Relaxed structures: Tl3VSe4

Biaxial strain was applied to Tl3VSe4 in the (001) plane. Positive strain is tensile. Indices refer to the conventional cell of the ordered crystal (I-43m). The atoms and the rest of the lattice relaxed, so that the only stress is the imposed one.

Tl3VSe4 (I-43m), -1.5% biaxial strain in the (001) plane, relaxed in PBEsol (Quantum ESPRESSO):
{"group": "I-42m", "cell": {"a": 7.534, "c": 7.723}, "sites": [["Se", "8i", 0.1734, 0.1734, 0.1715], ["Tl", "2b", 0, 0, 0.5], ["Tl", "4c", 0, 0.5, 0], ["V", "2a", 0, 0, 0]]}

Tl3VSe4 (I-43m), -1.5% biaxial strain in the (001) plane, relaxed in LDA (CP2K):
{"group": "I-42m", "cell": {"a": 7.457, "c": 7.65}, "sites": [["Se", "8i", 0.1744, 0.1744, 0.1726], ["Tl", "2b", 0, 0, 0.5], ["Tl", "4c", 0, 0.5, 0], ["V", "2a", 0, 0, 0]]}

Tl3VSe4 (I-43m), -3% biaxial strain in the (001) plane, relaxed in PBEsol (Quantum ESPRESSO):
{"group": "I-42m", "cell": {"a": 7.419, "c": 7.809}, "sites": [["Se", "8i", 0.1749, 0.1749, 0.1714], ["Tl", "2b", 0, 0, 0.5], ["Tl", "4c", 0, 0.5, 0], ["V", "2a", 0, 0, 0]]}

Tl3VSe4 (I-43m), -3% biaxial strain in the (001) plane, relaxed in LDA (CP2K):
{"group": "I-42m", "cell": {"a": 7.344, "c": 7.74}, "sites": [["Se", "8i", 0.1759, 0.1759, 0.1726], ["Tl", "2b", 0, 0, 0.5], ["Tl", "4c", 0, 0.5, 0], ["V", "2a", 0, 0, 0]]}

Tl3VSe4 (I-43m), -4.5% biaxial strain in the (001) plane, relaxed in PBEsol (Quantum ESPRESSO):
{"group": "I-42m", "cell": {"a": 7.305, "c": 7.905}, "sites": [["Se", "8i", 0.1763, 0.1763, 0.1715], ["Tl", "2b", 0, 0, 0.5], ["Tl", "4c", 0, 0.5, 0], ["V", "2a", 0, 0, 0]]}

Tl3VSe4 (I-43m), -4.5% biaxial strain in the (001) plane, relaxed in LDA (CP2K):
{"group": "I-42m", "cell": {"a": 7.23, "c": 7.84}, "sites": [["Se", "8i", 0.1771, 0.1771, 0.1728], ["Tl", "2b", 0, 0, 0.5], ["Tl", "4c", 0, 0.5, 0], ["V", "2a", 0, 0, 0]]}

Tl3VSe4 (I-43m), -4.5% biaxial strain in the (001) plane, other dimensions held, relaxed in PBEsol (Quantum ESPRESSO):
{"group": "I-42m", "cell": {"a": 7.305, "c": 7.649}, "sites": [["Se", "8i", 0.177, 0.177, 0.1753], ["Tl", "2b", 0, 0, 0.5], ["Tl", "4c", 0, 0.5, 0], ["V", "2a", 0, 0, 0]]}

Tl3VSe4 (I-43m), -4.5% biaxial strain in the (001) plane, other dimensions held, relaxed in LDA (CP2K):
{"group": "I-42m", "cell": {"a": 7.23, "c": 7.571}, "sites": [["Se", "8i", 0.1779, 0.1779, 0.1766], ["Tl", "2b", 0, 0, 0.5], ["Tl", "4c", 0, 0.5, 0], ["V", "2a", 0, 0, 0]]}
